Trigonal RbAsTe2 from first principles

This crystal was modelled from NaAsTe2 (R3m) by replacing Na by Rb.

We optimised the atoms and lattice with plane-wave r2SCAN in VASP, keeping the symmetry. We then ran the hybrid HSE06 (VASP) on the result. For comparison we relaxed it with PBEsol (Quantum ESPRESSO) and the machine-learned potential PET-MAD-S 1.6+D3(BJ).

Computing times, on virtual CPUs of a shared Intel Xeon server
Method | k-points | One run
r2SCAN (VASP) | 8×8×8 | not given
PBEsol (Quantum ESPRESSO) | 8×8×8 | 2.9 min on 1 CPU
TPSS (VASP) | 8×8×8 | not given
DD-r2SCANH (VASP) | 4×4×4 | not given
HSE06 (VASP) | 4×4×4 | not given
PET-MAD-S 1.6+D3(BJ) | n/a | under 1 s on 1 CPU
One run is the wall time to compute the 4-atom cell from scratch, at fixed geometry with those k-points, plus any analysis of its bands, orbitals and charges, which differs between methods. One run of DD-r2SCANH (VASP) leaves out the run for its permittivity.

Spin-orbit coupling is left out of the properties listed below, though the crystal holds Te.

Band gap (eV): r2SCAN gives 0.91, HSE06 gives 1.13, PBEsol gives 0.70
Formation energy (eV/atom): r2SCAN gives −0.456, PBEsol gives −0.387, PET-MAD-S 1.6+D3(BJ) gives −0.498
Volume per atom (Å³): r2SCAN gives 34.08, PBEsol gives 32.82, PET-MAD-S 1.6+D3(BJ) gives 33.10
Bulk modulus (GPa): PBEsol gives 32, PET-MAD-S 1.6+D3(BJ) gives 32
Harmonic-mean electron mass (m_e): r2SCAN gives 0.133, PBEsol gives 0.111
Harmonic-mean hole mass (m_e): r2SCAN gives 0.94, PBEsol gives 0.77

In r2SCAN the gap is indirect; the valence edge is mainly Te p; the conduction edge is mainly As p and Te s. AK13 in the program VASP disagrees on the harmonic-mean electron mass, giving 0.226 m_e.

At 0 K, r2SCAN finds no imaginary vibration at the zone centre.

The crystal is trigonal (R3m). Its primitive cell in POSCAR format:
RbAsTe2
1.0
4.2968 0 0
-2.1484 -3.7212 0
0 2.4808 -8.5254
Rb As Te
1 1 2
Direct
0.0003 0.0006 0.0008
0.167 0.334 0.501
0.5618 0.1236 0.6855
0.7721 0.5442 0.3163

Rb has 6 Te at 3.66 Å.